Relaxed structures: Sc2SbSe

In Sc2SbSe, every Se atom was replaced by S or Te. Each began in the structure of Sc2SbSe, and the atoms and the lattice relaxed within its symmetry.

Sc2SbSe (Pmmn), relaxed in PBEsol (our DFT code):
{"group": "Pmmn", "origin": 2, "cell": {"a": 3.949, "b": 6.61, "c": 6.895}, "sites": [["Sb", "2a", 0.25, 0.25, 0.4189], ["Sc", "4e", 0.25, 0.0024, 0.7649], ["Se", "2b", 0.25, 0.75, 0.0815]]}

Sc2SbSe (Pmmn), relaxed in r2SCAN+D3(BJ)-ATM (our DFT code):
{"group": "Pmmn", "origin": 2, "cell": {"a": 3.994, "b": 6.634, "c": 6.959}, "sites": [["Sb", "2a", 0.25, 0.25, 0.4174], ["Sc", "4e", 0.25, 0.0021, 0.762], ["Se", "2b", 0.25, 0.75, 0.0804]]}

Sc2SbSe (Pmmn), relaxed in HSE06 (our DFT code):
{"group": "Pmmn", "origin": 2, "cell": {"a": 4.011, "b": 6.642, "c": 6.963}, "sites": [["Sb", "2a", 0.25, 0.25, 0.4165], ["Sc", "4e", 0.25, 0.0019, 0.7615], ["Se", "2b", 0.25, 0.75, 0.0804]]}

Sc2SbSe (Pmmn), relaxed in HSEsol (our DFT code):
{"group": "Pmmn", "origin": 2, "cell": {"a": 3.968, "b": 6.591, "c": 6.891}, "sites": [["Sb", "2a", 0.25, 0.25, 0.4169], ["Sc", "4e", 0.25, 0.0022, 0.7626], ["Se", "2b", 0.25, 0.75, 0.0809]]}

Sc2SbSe (Pmmn), relaxed in optB88-vdW (CP2K):
{"group": "Pmmn", "origin": 2, "cell": {"a": 4.03, "b": 6.666, "c": 7.024}, "sites": [["Sb", "2a", 0.25, 0.25, 0.4173], ["Sc", "4e", 0.25, 0.0022, 0.7634], ["Se", "2b", 0.25, 0.75, 0.0804]]}

Sc2SbS (Pmmn), relaxed in PBEsol (our DFT code):
{"group": "Pmmn", "origin": 2, "cell": {"a": 3.822, "b": 6.467, "c": 6.806}, "sites": [["S", "2b", 0.25, 0.75, 0.0798], ["Sb", "2a", 0.25, 0.25, 0.4233], ["Sc", "4e", 0.25, 0.0047, 0.78]]}

Sc2SbS (Pmmn), relaxed in r2SCAN+D3(BJ)-ATM (our DFT code):
{"group": "Pmmn", "origin": 2, "cell": {"a": 3.883, "b": 6.504, "c": 6.842}, "sites": [["S", "2b", 0.25, 0.75, 0.0785], ["Sb", "2a", 0.25, 0.25, 0.4197], ["Sc", "4e", 0.25, 0.0044, 0.7756]]}

Sc2SbS (Pmmn), relaxed in HSE06 (our DFT code):
{"group": "Pmmn", "origin": 2, "cell": {"a": 3.894, "b": 6.516, "c": 6.846}, "sites": [["S", "2b", 0.25, 0.75, 0.0781], ["Sb", "2a", 0.25, 0.25, 0.419], ["Sc", "4e", 0.25, 0.004, 0.7753]]}

Sc2SbS (Pmmn), relaxed in HSEsol (our DFT code):
{"group": "Pmmn", "origin": 2, "cell": {"a": 3.849, "b": 6.465, "c": 6.782}, "sites": [["S", "2b", 0.25, 0.75, 0.0788], ["Sb", "2a", 0.25, 0.25, 0.4199], ["Sc", "4e", 0.25, 0.0043, 0.7766]]}

Sc2SbS (Pmmn), relaxed in optB88-vdW (CP2K):
{"group": "Pmmn", "origin": 2, "cell": {"a": 3.903, "b": 6.533, "c": 6.899}, "sites": [["S", "2b", 0.25, 0.75, 0.0783], ["Sb", "2a", 0.25, 0.25, 0.42], ["Sc", "4e", 0.25, 0.0048, 0.7784]]}

Sc2SbTe (Pmmn), relaxed in PBEsol (our DFT code):
{"group": "Pmmn", "origin": 2, "cell": {"a": 4.122, "b": 6.778, "c": 7.138}, "sites": [["Sb", "2a", 0.25, 0.25, 0.4153], ["Sc", "4e", 0.25, 0.5013, 0.7425], ["Te", "2b", 0.25, 0.75, 0.0821]]}

Sc2SbTe (Pmmn), relaxed in r2SCAN+D3(BJ)-ATM (our DFT code):
{"group": "Pmmn", "origin": 2, "cell": {"a": 4.162, "b": 6.807, "c": 7.217}, "sites": [["Sb", "2a", 0.25, 0.25, 0.4153], ["Sc", "4e", 0.25, 0.5015, 0.741], ["Te", "2b", 0.25, 0.75, 0.0817]]}

Sc2SbTe (Pmmn), relaxed in HSE06 (our DFT code):
{"group": "Pmmn", "origin": 2, "cell": {"a": 4.178, "b": 6.805, "c": 7.226}, "sites": [["Sb", "2a", 0.25, 0.25, 0.4146], ["Sc", "4e", 0.25, 0.5015, 0.7406], ["Te", "2b", 0.25, 0.75, 0.0818]]}

Sc2SbTe (Pmmn), relaxed in HSEsol (our DFT code):
{"group": "Pmmn", "origin": 2, "cell": {"a": 4.136, "b": 6.753, "c": 7.147}, "sites": [["Sb", "2a", 0.25, 0.25, 0.4146], ["Sc", "4e", 0.25, 0.5013, 0.7413], ["Te", "2b", 0.25, 0.75, 0.0819]]}

Sc2SbTe (Pmmn), relaxed in optB88-vdW (CP2K):
{"group": "Pmmn", "origin": 2, "cell": {"a": 4.206, "b": 6.839, "c": 7.29}, "sites": [["Sb", "2a", 0.25, 0.25, 0.4154], ["Sc", "4e", 0.25, 0.5018, 0.7409], ["Te", "2b", 0.25, 0.75, 0.0818]]}

Sc2SbTe (Pmmn), held on the lattice of Sc2SbSe, relaxed in r2SCAN (our DFT code):
{"group": "Pmmn", "origin": 2, "cell": {"a": 4.017, "b": 6.659, "c": 6.996}, "sites": [["Sb", "2a", 0.25, 0.25, 0.4159], ["Sc", "4e", 0.25, 0.5009, 0.7433], ["Te", "2b", 0.25, 0.75, 0.0813]]}

Sc2SbTe (Pmmn), held on the lattice of Sc2SbSe, relaxed in PBEsol (our DFT code):
{"group": "Pmmn", "origin": 2, "cell": {"a": 3.949, "b": 6.61, "c": 6.895}, "sites": [["Sb", "2a", 0.25, 0.25, 0.4166], ["Sc", "4e", 0.25, 0.5006, 0.745], ["Te", "2b", 0.25, 0.75, 0.0812]]}

Sc2SbTe (Pmmn), held on the lattice of Sc2SbSe, relaxed in r2SCAN+D3(BJ)-ATM (our DFT code):
{"group": "Pmmn", "origin": 2, "cell": {"a": 3.994, "b": 6.634, "c": 6.959}, "sites": [["Sb", "2a", 0.25, 0.25, 0.416], ["Sc", "4e", 0.25, 0.5008, 0.7436], ["Te", "2b", 0.25, 0.75, 0.0812]]}

Sc2SbTe (Pmmn), held on the lattice of Sc2SbSe, relaxed in HSE06 (our DFT code):
{"group": "Pmmn", "origin": 2, "cell": {"a": 4.011, "b": 6.642, "c": 6.963}, "sites": [["Sb", "2a", 0.25, 0.25, 0.4151], ["Sc", "4e", 0.25, 0.5007, 0.7433], ["Te", "2b", 0.25, 0.75, 0.0815]]}

Sc2SbTe (Pmmn), held on the lattice of Sc2SbSe, relaxed in HSEsol (our DFT code):
{"group": "Pmmn", "origin": 2, "cell": {"a": 3.968, "b": 6.592, "c": 6.891}, "sites": [["Sb", "2a", 0.25, 0.25, 0.4153], ["Sc", "4e", 0.25, 0.5006, 0.7439], ["Te", "2b", 0.25, 0.75, 0.0816]]}

Sc2SbTe (Pmmn), held on the lattice of Sc2SbSe, relaxed in optB88-vdW (CP2K):
{"group": "Pmmn", "origin": 2, "cell": {"a": 4.03, "b": 6.666, "c": 7.024}, "sites": [["Sb", "2a", 0.25, 0.25, 0.416], ["Sc", "4e", 0.25, 0.5009, 0.7433], ["Te", "2b", 0.25, 0.75, 0.0812]]}
